Orthorhombic Nb4TaN5 from first principles

Nb4TaN5 was modelled from Nb4VN5 (Amm2; itself made from NbN by substitution) by replacing V by Ta.

Structure relaxed by PBE in the program VASP. Relaxed separately: the machine-learned potential PET-OMAD-S.

Computing times, on virtual CPUs of a shared server
Method | k-points | One run
PBE (VASP) | 10×6×6 | 97 s on 4 CPUs
PET-OMAD-S | n/a | under 1 s on 1 CPU
One run is the wall time to compute the 10-atom cell from scratch, at fixed geometry with those k-points, plus any analysis of its bands, orbitals and charges, which differs between methods.

The density of states is a broadened average over interpolated bands, and can be 20% or more from the value at the Fermi level itself.

Method | Formation energy (eV/atom) | Volume per atom (Å³) | Bulk modulus (GPa) | Density of states at E_F (states/eV per atom)
PBE | −1.173 | 10.94 | n/a | 0.09
PET-OMAD-S | −1.357 | 10.66 | 300 | n/a

It has no band gap in PBE, and the states at the Fermi level are mainly Nb d.

At 0 K, PET-OMAD-S finds no imaginary vibration in a supercell of 40 atoms.

The crystal is orthorhombic (Amm2). Its primitive cell in extended XYZ format, in Å:
10
Lattice="2.8852 0 0 0 7.3957 2.5623 0 -7.3957 2.5623" pbc="T T T"
N 0 5.933 2.724
N 0 0 2.755
N 0 -5.933 2.724
N 0 2.961 2.731
N 0 -2.961 2.731
Ta 1.443 0 4.444
Nb 1.443 -1.48 1.883
Nb 1.443 1.48 1.883
Nb 1.443 -4.437 1.874
Nb 1.443 4.437 1.874